Relaxed structures: SnBiSbTe4

In SnBiSbTe4, one Bi atom in 4 was replaced by Zr or Pb. All runs used one cell of 28 atoms, in which the atoms and the lattice relaxed.

Zr substituting for Bi in SnBiSbTe4 (R3m), 1 in 4, relaxed in rev-vdW-DF2 (VASP):
{"group": "R3m", "cell": {"a": 8.806, "c": 41.474}, "sites": [["Bi", "9b", 0.0002, 0.5001, 0.5725], ["Sb", "3a", 0, 0, 0.4284], ["Sb", "9b", 0.0004, 0.5002, 0.4263], ["Sn", "3a", 0, 0, 0.0036], ["Sn", "9b", 0.001, 0.5005, 0.0008], ["Te", "3a", 0, 0, 0.1319], ["Te", "3a", 0, 0, 0.2884], ["Te", "3a", 0, 0, 0.7119], ["Te", "3a", 0, 0, 0.8639], ["Te", "9b", 0.0017, 0.5008, 0.1329], ["Te", "9b", 0.019, 0.5095, 0.2862], ["Te", "9b", 0.1667, 0.3335, 0.0449], ["Te", "9b", 0.1792, 0.3584, 0.2013], ["Zr", "3a", 0, 0, 0.5769]]}
